Crystal record: Cs4MnCu3F12 (Im-3m)

The starting structure is that of K4MgCu3F12 (Im-3m), with Mg replaced by Mn, and K replaced by Cs.

VASP relaxed the atoms and the lattice in PBE+U, with PBE PAW potentials (F, Mn_pv, Cu, Cs_sv), a 520 eV cutoff, Gaussian smearing of 0.05 eV, U = 3.9 eV on Mn d and 4×4×4 k-points along the computed cell's own vectors. r2SCAN was run once at that geometry, with no U, from the same starting spins. The spins are collinear and spin–orbit coupling is left out, so no moment has an orbital part. An atom's moment is the part within a sphere round it, so the atoms' moments needn't add up to the cell's. In a test, such moments on V to Ni lay typically 0.2 to 0.4 μB from measured ordered moments.

Computing times, on virtual CPUs of a shared server
Method | k-points | Work | Runs | Total CPU time
PBE+U (VASP) | 4×4×4 | 1 cell of 20 atoms, relaxed | 5 | 24 h
r2SCAN (VASP) | 4×4×4 | 1 cell of 20 atoms, fixed geometry | 1 | 56 min
A total includes any relaxation, mostly from another method's geometry, and further runs for band edges, spin states, other properties or references, whose cells and meshes can differ.

A machine-learned potential finds that the relaxed structure, once disturbed, distorts and gains about 40 meV per atom or more. In a metal, r2SCAN tends to overstate moments. The PBE+U formation energy is against the pure elements, each relaxed by the same method but with no U on Mn. It includes the fitted corrections of Wang et al. (2021) that the Materials Project uses: −0.462 eV for each F and −1.668 eV for each Mn. In a test on known compounds, such values lay typically 0.05 eV per atom from measured enthalpies, and over 0.18 in one case of ten. It doesn't show whether the crystal is stable against other compounds.

The crystal is cubic, Im-3m (No. 229), with a = 8.578 Å. These and the sites are of the conventional cell, and the computed one has 20 atoms.

Element | Site | Position | Spin moment in PBE+U (μB) | Spin moment in r2SCAN (μB)
F | 12d | 0, 1/4, 1/2 | −0.08 | 0.07
F | 12e | 0, 0, 0.2496 | −0.03 | 0.02
Mn | 2a | 0, 0, 0 | 4.51 | 4.35
Cu | 6b | 0, 0, 1/2 | −0.67 | 0.58
Cs | 8c | 1/4, 1/4, 1/4 | 0.00 | 0.00

Property | Method and value
Net spin moment of the 20-atom cell | PBE+U gives 2.00 μB, r2SCAN gives 6.79 μB
Formation energy | PBE+U gives −2.462 eV/atom
Volume | PBE+U gives 15.78 Å³ per atom

In PBE+U the state given has antiparallel spins that don't cancel, and no gap or one of under 0.1 eV. Its spins started with sizes of 5 μB on Mn and 1 μB on Cu. The crystal was first relaxed from a start with parallel spins, and two other patterns of signs were then tried at that geometry. Both ended with much the same moments as the first. An order that wasn't tried may lie lower. The relaxation kept the symmetry of the atoms and their starting spins. Any distortions of under 0.02 Å were then averaged out. r2SCAN reached another spin state than PBE+U did.